Relaxed structures: InGa3O6

In InGa3O6, every Ga atom was replaced by Al or Sc. Each began in the structure of InGa3O6, and the atoms and the lattice relaxed within its symmetry.

InSc3O6 (Cm), relaxed in PBE (VASP):
{"group": "Cm", "cell": {"a": 12.028, "b": 3.213, "c": 6.86, "beta": 106.67}, "sites": [["In", "2a", 0.3618, 0.5, 0.1761], ["O", "2a", 0.0298, 0.5, 0.7897], ["O", "2a", 0.1603, 0, 0.5286], ["O", "2a", 0.2044, 0, 0.1433], ["O", "2a", 0.2894, 0.5, 0.8493], ["O", "2a", 0.3414, 0.5, 0.4798], ["O", "2a", 0.4767, 0, 0.2074], ["Sc", "2a", 0.1346, 0, 0.8196], ["Sc", "2a", 0.1486, 0.5, 0.3318], ["Sc", "2a", 0.353, 0, 0.6743]]}

InAl3O6 (Cm), held on the lattice of InGa3O6, relaxed in PBE (VASP):
{"group": "Cm", "cell": {"a": 12.55, "b": 3.164, "c": 6.146, "beta": 104.53}, "sites": [["Al", "2a", 0.1646, 0.5, 0.3215], ["Al", "2a", 0.3404, 0, 0.687], ["Al", "2a", 0.4113, 0.5, 0.204], ["In", "2a", 0.0932, 0, 0.8023], ["O", "2a", 0.1584, 0, 0.1431], ["O", "2a", 0.185, 0, 0.5594], ["O", "2a", 0.3249, 0.5, 0.4171], ["O", "2a", 0.3421, 0.5, 0.8914], ["O", "2a", 0.4881, 0, 0.7223], ["O", "2a", 0.4921, 0, 0.2519]]}
